Relaxed structures: Mn5Fe2

Films of Mn5Fe2 were cut with (001), (100) or (110) faces. Each has the bulk's composition, and bare surfaces. Indices refer to the conventional cell of the ordered crystal (C2/c). On the hexagonal axes of the simpler crystal in which Mn and Fe aren't told apart, (001) is of the type {11-23}, (100) is of the type {11-24} and (110) is of the type {31-42}. The in-plane lattice was held at the bulk's, and all atoms relaxed.

The (100) surface of Mn5Fe2 (C2/c), 10.7 Å film, spin-polarized, relaxed in PBEsol (doubtful):
28
Lattice="4.2365 0 0 0 6.2642 0 0 0 23.0051" pbc="T T F"
Mn 0.651 0.87 6.518
Mn 3.586 4.002 6.518
Mn 1.449 3.064 7.346
Mn 2.787 6.196 7.346
Fe 3.493 2.104 8.026
Fe 0.743 5.237 8.026
Mn 1.399 1.156 8.899
Mn 2.838 4.288 8.899
Fe 3.535 0.181 9.56
Fe 0.702 3.313 9.56
Mn 2.838 2.349 10.306
Mn 1.398 5.481 10.306
Mn 0.711 1.431 11.159
Mn 3.526 4.563 11.159
Mn 2.829 0.427 11.846
Mn 1.407 3.559 11.846
Mn 3.516 2.641 12.699
Mn 0.72 5.774 12.699
Fe 1.416 1.677 13.445
Fe 2.82 4.809 13.445
Mn 3.517 0.702 14.106
Mn 0.72 3.834 14.106
Fe 2.861 2.886 14.979
Fe 1.375 6.018 14.979
Mn 0.669 1.927 15.659
Mn 3.568 5.059 15.659
Mn 2.769 0.989 16.487
Mn 1.467 4.121 16.487

The (110) surface of Mn5Fe2 (C2/c), 7.9 Å film, spin-polarized, relaxed in PBEsol (doubtful):
28
Lattice="6.2642 0 0 -0.4247 5.7612 0 0 0 20.4932" pbc="T T F"
Mn 5.126 1.578 6.46
Fe 5.313 4.143 6.778
Mn 3.093 3.02 7.027
Fe 3.344 5.505 7.296
Mn 1.225 4.455 7.631
Mn 1.809 1.154 7.797
Mn 5.972 0.113 8.227
Mn -0.095 2.567 8.362
Mn 4.009 1.529 8.771
Mn 4.222 3.912 8.892
Fe 2.059 2.965 9.346
Mn 2.305 5.33 9.479
Fe 0.157 4.392 9.87
Mn 0.878 1.019 10.078
Mn 4.961 0.069 10.416
Fe 5.258 2.457 10.623
Mn 3.11 1.52 11.014
Fe 3.356 3.885 11.147
Mn 1.193 2.937 11.601
Mn 1.406 5.32 11.722
Mn 5.51 4.282 12.131
Mn 6.131 0.975 12.267
Mn 3.606 5.695 12.696
Mn 4.19 2.394 12.862
Fe 2.071 1.344 13.197
Mn 2.322 3.829 13.466
Fe 0.102 2.706 13.715
Mn 0.289 5.272 14.034
